Computed properties of Pb2RuTaO6 (P4/mmm)

This crystal was modelled from Sr2RuNbO6 (P4/mmm; itself made from SrRuO3 by substitution) by replacing Nb by Ta, then replacing Sr by Pb.

Method
Structure relaxed by PBEsol in the program VASP. Also run on that structure: SCAN (VASP). Relaxed separately: the machine-learned potential MACE-MPA-0.

Computing times, on virtual CPUs of a shared server
Method | k-points | One run
PBEsol (VASP) | 8×8×4 | 4.7 min on 2 CPUs
SCAN (VASP) | 8×8×4 | 5.7 min on 8 CPUs
MACE-MPA-0 | n/a | under 1 s on 1 CPU
One run is the wall time to compute the 10-atom cell from scratch, at fixed geometry with those k-points, plus any analysis of its bands, orbitals and charges, which differs between methods.

A machine-learned potential finds that this structure, once disturbed, distorts and gains at least 18 meV per atom. The density of states is a broadened average over interpolated bands, and can be 20% or more from the value at the Fermi level itself. PBEsol often misses the gap of magnetic compounds like this one. Bulk Pb2RuTaO6 was computed with parallel spins. At its relaxed geometry under PBEsol, one antiparallel start ends about 45 meV per magnetic atom higher, and no other order was tried.

Structure
The crystal is tetragonal (P4/mmm). Its primitive cell in extended XYZ format, in Å:
10
Lattice="2.8302 0 2.8302 2.8302 0 -2.8302 0 7.9567 0" pbc="T T T"
O 0 2.016 0
O 1.415 0 -1.415
O 1.415 0 1.415
O 0 5.941 0
O 1.415 3.978 -1.415
O 1.415 3.978 1.415
Pb 2.83 1.75 0
Pb 2.83 6.206 0
Ta 0 3.978 0
Ru 0 0 0

Properties
Property | Method and value
Formation energy (eV/atom) | PBEsol gives −1.703, MACE-MPA-0 gives −1.760
Spin moment per atom (μB) | PBEsol gives 0.09, SCAN gives 0.10
Volume per atom (Å³) | PBEsol gives 12.75, MACE-MPA-0 gives 13.45
Bulk modulus (GPa) | MACE-MPA-0 gives 168
Density of states at E_F (states/eV per atom) | PBEsol gives 0.31, SCAN gives 0.21

It has no band gap in PBEsol, and the states at the Fermi level are mainly Ru d and O p.

Stability
At 0 K, MACE-MPA-0 finds it unstable, with imaginary vibration at the zone centre (down to 64i cm⁻¹).